Relaxed structures: TiTe3

In TiTe3, every Ti atom was replaced by Cr, Mn or Fe. Each began in the structure of TiTe3, and the atoms and the lattice relaxed within its symmetry.

TiTe3 (P21/m), relaxed in rev-vdW-DF2 (VASP):
{"group": "P2_1/m", "cell": {"a": 5.926, "b": 3.72, "c": 9.868, "beta": 98.19}, "sites": [["Te", "2e", 0.0678, 0.75, 0.8279], ["Te", "2e", 0.2657, 0.25, 0.5501], ["Te", "2e", 0.41, 0.25, 0.1637], ["Ti", "2e", 0.2142, 0.75, 0.3305]]}

CrTe3 (P21/m), spin-polarized, relaxed in rev-vdW-DF2 (VASP):
{"group": "P2_1/m", "cell": {"a": 6.161, "b": 3.64, "c": 9.791, "beta": 106.87}, "sites": [["Cr", "2e", 0.2599, 0.75, 0.3215], ["Te", "2e", 0.0655, 0.75, 0.8146], ["Te", "2e", 0.2892, 0.25, 0.5339], ["Te", "2e", 0.3923, 0.25, 0.1542]]}

FeTe3 (P21/m), held on the lattice of TiTe3, relaxed in rev-vdW-DF2 (VASP):
{"group": "P2_1/m", "cell": {"a": 5.926, "b": 3.72, "c": 9.868, "beta": 98.2}, "sites": [["Fe", "2e", 0.3532, 0.75, 0.3169], ["Te", "2e", 0.0831, 0.25, 0.1795], ["Te", "2e", 0.2737, 0.25, 0.4949], ["Te", "2e", 0.4358, 0.75, 0.8114]]}
